Computed properties of InSnSe3 (P-1)

The starting structure is a calculated one from the Alexandria database (agm005804287).

How was it computed?
The geometry is from PBEsol (our DFT code, 420 eV cutoff) under symmetry constraints. Single-point runs followed with the hybrid HSE06 (our DFT code). Values from the machine-learned potential PET-OMat-S follow a separate relaxation.

Computing times, on virtual CPUs of a shared AMD EPYC server
Method | k-points | One run
PBEsol (our DFT code) | 6×5×5 | 2 min on 1 CPU
r2SCAN (VASP) | 6×5×5 | not given
HSE06 (our DFT code) | 6×5×5 | 82 s on 8 CPUs
PET-OMat-S | n/a | under 1 s on 1 CPU
One run is the wall time to compute the 10-atom cell from scratch, at fixed geometry with those k-points, plus any analysis of its bands, orbitals and charges, which differs between methods.

HSE06 tends to make a metal's bands too wide and its moments too large, so a GGA is often nearer to measurement. The density of states is a broadened average over interpolated bands, and can be 20% or more from the value at the Fermi level itself.

What does the calculation predict?
Formation energy (eV/atom): PBEsol gives −0.394, PET-OMat-S gives −0.411
Volume per atom (Å³): PBEsol gives 27.43, PET-OMat-S gives 30.05
Bulk modulus (GPa): PBEsol gives 25, PET-OMat-S gives 21
Density of states at E_F (states/eV per atom): PBEsol gives 0.26, HSE06 gives 0.19
Shear modulus (GPa): PBEsol gives 12, PET-OMat-S gives 13
Debye temperature from elasticity (K): PBEsol gives 162, PET-OMat-S gives 170
Highest phonon at Γ (cm⁻¹): PBEsol gives 198, PET-OMat-S gives 187

It has no band gap in PBEsol, and the states at the Fermi level are mainly Se p and Sn s. It has none in HSE06 either.

What is known of its stability?
At 0 K, PBEsol finds no imaginary vibration at the zone centre.

Where are the atoms?
The crystal is triclinic (P-1). Its primitive cell in POSCAR format:
InSnSe3
1.0
6.0373 -0.0095 -0.0103
-2.8789 6.3082 0.0521
-0.0751 -2.4691 7.1899
Se In Sn
6 2 2
Direct
0.168 0.8561 0.0661
0.832 0.1439 0.9339
0.2007 0.8629 0.5739
0.7993 0.1371 0.4261
0.522 0.4965 0.2628
0.478 0.5035 0.7372
0.2539 0.1655 0.4014
0.7461 0.8345 0.5986
0.4066 0.1796 0.9064
0.5934 0.8204 0.0936